Relaxed structures: TaNbMoP3

In TaNbMoP3, one P atom in 12 was replaced by S, As or Te. All runs used one cell of 24 atoms, in which the atoms and the lattice relaxed.

S substituting for P in TaNbMoP3 (R3), 1 in 12, relaxed in PBEsol (VASP):
24
Lattice="0.0021 6.5227 3.2624 -5.6494 -3.2611 3.2583 5.6506 -3.2594 3.2621" pbc="T T T"
Nb 0 0.002 0.012
P 1.895 -0.007 1.637
Nb -0.001 -3.256 3.272
Mo -2.827 -1.636 3.26
Mo 2.827 -1.631 3.263
Ta -0.002 -0.005 3.26
Nb -2.822 1.634 3.269
Mo 0.002 3.261 3.263
P 1.91 -3.262 4.894
S -0.945 -1.617 4.89
P 4.703 -1.611 4.896
P -3.783 -0.012 4.885
P 1.884 -0.012 4.886
P -0.919 1.638 4.896
P 1.876 3.277 4.889
P -0.953 4.876 4.89
Ta -0.001 -3.256 6.507
Nb -2.817 -1.629 6.519
Mo 0.008 0.001 6.527
Ta -2.826 1.632 6.511
Ta 2.826 1.633 6.51
P -0.918 -1.627 8.153
P 1.875 0.023 8.153
P -0.951 1.61 8.15

As substituting for P in TaNbMoP3 (R3), 1 in 12, relaxed in PBEsol (VASP):
24
Lattice="0.0023 6.5379 3.2787 -5.6645 -3.2713 3.2794 5.6625 -3.2675 3.2797" pbc="T T T"
Nb 0 0.002 0.008
Ta 0.021 0.028 3.241
Mo -2.868 -1.633 3.252
Mo 2.828 -1.629 3.281
Nb -2.835 1.628 3.289
Nb 2.799 1.63 3.315
Mo 0.003 3.265 3.281
P -3.751 -3.268 4.909
P 1.901 -3.266 4.913
As -0.955 -1.615 4.919
P 4.7 -1.616 4.919
P -3.781 -0.023 4.927
P 1.87 -0.02 4.928
P -0.922 1.627 4.911
P 1.885 3.295 4.919
P -0.953 4.885 4.92
Ta -2.824 1.633 6.547
Ta 2.83 1.635 6.548
Nb 0.017 3.239 6.544
Ta 0.018 -3.3 6.573
Mo 0.016 0.031 6.589
P -0.923 -1.638 8.196
P 1.882 0.013 8.198
P -0.954 1.624 8.203

Te substituting for P in TaNbMoP3 (R3), 1 in 12, relaxed in PBEsol (VASP):
24
Lattice="0.0082 6.5851 3.2904 -5.717 -3.3027 3.2966 5.7061 -3.287 3.2935" pbc="T T T"
Nb 0 0.005 0.004
Mo -2.965 -1.651 3.229
Ta 0.066 0.087 3.216
Mo 2.844 -1.631 3.295
Nb -2.865 1.623 3.305
Mo 0.008 3.284 3.295
Nb 2.751 1.633 3.365
P -3.788 -3.304 4.91
P 1.909 -3.286 4.925
Te -0.974 -1.62 4.942
P 4.714 -1.628 4.941
P -0.93 1.641 4.918
P -3.802 3.285 4.94
P 1.918 3.336 4.936
P -0.954 4.921 4.945
P -0.972 -4.949 4.957
P -3.82 -0.024 4.966
P 1.889 -0.023 4.969
Nb 0.058 3.208 6.535
Ta 0.042 -3.389 6.64
Ta -2.834 1.638 6.574
Ta 2.851 1.649 6.578
Mo 0.052 0.087 6.657
P -0.937 -1.659 8.228
